Relaxed structures: Ta5Ru3

Films of Ta5Ru3 with (110) faces were cut to different thicknesses. Each has the bulk's composition, and bare surfaces. The in-plane lattice was held at the bulk's, and all atoms relaxed.

The (110) surface of Ta5Ru3 (P4/mmm), 4.5 Å film, relaxed in r2SCAN:
16
Lattice="12.944 0 0 0 4.4871 0 0 0 15.238" pbc="T T F"
Ta 0 2.244 6.537
Ta 4.912 0 6.593
Ta 8.032 0 6.593
Ta 3.109 2.244 6.552
Ru 6.472 2.244 6.623
Ta 9.836 2.244 6.552
Ru 1.587 0 6.665
Ru 11.357 0 6.665
Ru 6.472 0 8.615
Ru 1.587 2.244 8.573
Ta 4.912 2.244 8.645
Ta 8.032 2.244 8.645
Ru 11.357 2.244 8.573
Ta 0 0 8.701
Ta 3.109 0 8.686
Ta 9.836 0 8.686

The (110) surface of Ta5Ru3 (P4/mmm), 4.5 Å film, relaxed in PBEsol:
16
Lattice="12.8211 0 0 0 4.4741 0 0 0 15.238" pbc="T T F"
Ta 0 2.237 6.548
Ta 4.864 0 6.585
Ta 7.957 0 6.585
Ta 3.093 2.237 6.556
Ru 6.411 2.237 6.633
Ta 9.728 2.237 6.556
Ru 1.581 0 6.668
Ru 11.24 0 6.668
Ru 6.411 0 8.605
Ru 1.581 2.237 8.57
Ru 11.24 2.237 8.57
Ta 0 0 8.69
Ta 3.093 0 8.682
Ta 9.728 0 8.682
Ta 4.864 2.237 8.653
Ta 7.957 2.237 8.653

The (110) surface of Ta5Ru3 (P4/mmm), 6.7 Å film, relaxed in r2SCAN:
24
Lattice="12.944 0 0 0 4.4871 0 0 0 17.4761" pbc="T T F"
Ta 0 2.244 6.414
Ta 4.945 0 6.497
Ta 7.999 0 6.497
Ta 3.067 2.244 6.526
Ta 9.877 2.244 6.526
Ru 1.575 0 6.688
Ru 11.369 0 6.688
Ru 6.472 2.244 6.706
Ta 0 0 8.738
Ta 3.171 0 8.738
Ru 6.472 0 8.738
Ta 9.773 0 8.738
Ru 1.524 2.244 8.738
Ta 4.864 2.244 8.738
Ta 8.08 2.244 8.738
Ru 11.42 2.244 8.738
Ru 1.575 0 10.788
Ru 11.369 0 10.788
Ru 6.472 2.244 10.77
Ta 4.945 0 10.979
Ta 7.999 0 10.979
Ta 3.067 2.244 10.95
Ta 9.877 2.244 10.95
Ta 0 2.244 11.062

The (110) surface of Ta5Ru3 (P4/mmm), 6.7 Å film, relaxed in PBEsol:
24
Lattice="12.8211 0 0 0 4.4741 0 0 0 17.4761" pbc="T T F"
Ta 0 2.237 6.437
Ta 4.893 0 6.505
Ta 7.929 0 6.505
Ta 3.052 2.237 6.532
Ta 9.769 2.237 6.532
Ru 1.571 0 6.695
Ru 11.25 0 6.695
Ru 6.411 2.237 6.712
Ta 0 0 8.738
Ta 3.147 0 8.738
Ru 6.411 0 8.738
Ta 9.674 0 8.738
Ru 1.513 2.237 8.738
Ta 4.813 2.237 8.738
Ta 8.008 2.237 8.738
Ru 11.308 2.237 8.738
Ru 1.571 0 10.781
Ru 11.25 0 10.781
Ru 6.411 2.237 10.764
Ta 3.052 2.237 10.944
Ta 9.769 2.237 10.944
Ta 4.893 0 10.971
Ta 7.929 0 10.971
Ta 0 2.237 11.039

The (110) surface of Ta5Ru3 (P4/mmm), 9.0 Å film, relaxed in r2SCAN:
32
Lattice="12.944 0 0 0 4.4871 0 0 0 19.7141" pbc="T T F"
Ta 0 2.244 6.412
Ta 4.933 0 6.505
Ta 8.011 0 6.505
Ta 3.084 2.244 6.521
Ta 9.86 2.244 6.521
Ru 1.566 0 6.684
Ru 11.379 0 6.684
Ru 6.472 2.244 6.695
Ta 0 0 8.689
Ta 3.161 0 8.708
Ta 9.783 0 8.708
Ta 4.873 2.244 8.705
Ta 8.071 2.244 8.705
Ru 6.472 0 8.758
Ru 1.539 2.244 8.758
Ru 11.405 2.244 8.758
Ru 1.539 0 10.956
Ta 4.873 0 11.009
Ta 8.071 0 11.009
Ru 11.405 0 10.956
Ta 0 2.244 11.025
Ta 3.161 2.244 11.006
Ru 6.472 2.244 10.956
Ta 9.783 2.244 11.006
Ru 6.472 0 13.02
Ru 1.566 2.244 13.03
Ru 11.379 2.244 13.03
Ta 3.084 0 13.193
Ta 9.86 0 13.193
Ta 4.933 2.244 13.209
Ta 8.011 2.244 13.209
Ta 0 0 13.302

The (110) surface of Ta5Ru3 (P4/mmm), 9.0 Å film, relaxed in PBEsol:
32
Lattice="12.8211 0 0 0 4.4741 0 0 0 19.7141" pbc="T T F"
Ta 0 2.237 6.436
Ta 4.886 0 6.516
Ta 7.935 0 6.516
Ta 3.053 2.237 6.54
Ta 9.768 2.237 6.54
Ru 1.56 0 6.69
Ru 11.261 0 6.69
Ru 6.411 2.237 6.704
Ta 0 0 8.696
Ta 3.139 0 8.715
Ta 9.682 0 8.715
Ta 4.824 2.237 8.712
Ta 7.997 2.237 8.712
Ru 6.411 0 8.766
Ru 1.53 2.237 8.765
Ru 11.291 2.237 8.765
Ru 1.53 0 10.949
Ru 11.291 0 10.949
Ru 6.411 2.237 10.949
Ta 4.824 0 11.002
Ta 7.997 0 11.002
Ta 0 2.237 11.018
Ta 3.139 2.237 10.999
Ta 9.682 2.237 10.999
Ru 6.411 0 13.01
Ru 1.56 2.237 13.024
Ru 11.261 2.237 13.024
Ta 3.053 0 13.174
Ta 9.768 0 13.174
Ta 4.886 2.237 13.198
Ta 7.935 2.237 13.198
Ta 0 0 13.278

The (110) surface of Ta5Ru3 (P4/mmm), 11.2 Å film, relaxed in r2SCAN:
40
Lattice="12.944 0 0 0 4.4871 0 0 0 21.9521" pbc="T T F"
Ta 0 2.244 6.399
Ta 4.931 0 6.496
Ta 8.013 0 6.496
Ta 3.092 2.244 6.513
Ta 9.852 2.244 6.513
Ru 1.57 0 6.693
Ru 11.374 0 6.693
Ru 6.472 2.244 6.702
Ta 0 0 8.672
Ta 3.163 0 8.71
Ta 9.781 0 8.71
Ta 4.877 2.244 8.704
Ta 8.068 2.244 8.704
Ru 6.472 0 8.764
Ru 1.521 2.244 8.771
Ru 11.423 2.244 8.771
Ru 1.549 0 10.976
Ta 4.879 0 10.976
Ta 8.065 0 10.976
Ru 11.395 0 10.976
Ta 0 2.244 10.976
Ta 3.163 2.244 10.976
Ru 6.472 2.244 10.976
Ta 9.781 2.244 10.976
Ta 3.163 0 13.242
Ru 6.472 0 13.188
Ta 9.781 0 13.242
Ru 1.521 2.244 13.181
Ta 4.877 2.244 13.248
Ta 8.068 2.244 13.248
Ru 11.423 2.244 13.181
Ta 0 0 13.28
Ru 6.472 2.244 15.25
Ru 1.57 0 15.259
Ru 11.374 0 15.259
Ta 3.092 2.244 15.439
Ta 9.852 2.244 15.439
Ta 4.931 0 15.456
Ta 8.013 0 15.456
Ta 0 2.244 15.553

The (110) surface of Ta5Ru3 (P4/mmm), 11.2 Å film, relaxed in PBEsol:
40
Lattice="12.8211 0 0 0 4.4741 0 0 0 21.9521" pbc="T T F"
Ta 0 2.237 6.427
Ta 4.88 0 6.516
Ta 7.941 0 6.516
Ta 3.06 2.237 6.539
Ta 9.761 2.237 6.539
Ru 1.565 0 6.704
Ru 11.256 0 6.704
Ru 6.411 2.237 6.715
Ta 0 0 8.688
Ta 3.139 0 8.723
Ta 9.682 0 8.723
Ta 4.827 2.237 8.716
Ta 7.994 2.237 8.716
Ru 6.411 0 8.77
Ru 1.512 2.237 8.777
Ru 11.309 2.237 8.777
Ru 1.542 0 10.976
Ta 4.832 0 10.976
Ta 7.989 0 10.976
Ru 11.279 0 10.976
Ta 0 2.237 10.976
Ta 3.138 2.237 10.976
Ru 6.411 2.237 10.976
Ta 9.683 2.237 10.976
Ta 3.139 0 13.23
Ru 6.411 0 13.182
Ta 9.682 0 13.23
Ru 1.512 2.237 13.175
Ta 4.827 2.237 13.236
Ta 7.994 2.237 13.236
Ru 11.309 2.237 13.175
Ta 0 0 13.264
Ru 1.565 0 15.248
Ru 11.256 0 15.248
Ru 6.411 2.237 15.238
Ta 4.88 0 15.436
Ta 7.941 0 15.436
Ta 3.06 2.237 15.413
Ta 9.761 2.237 15.413
Ta 0 2.237 15.526
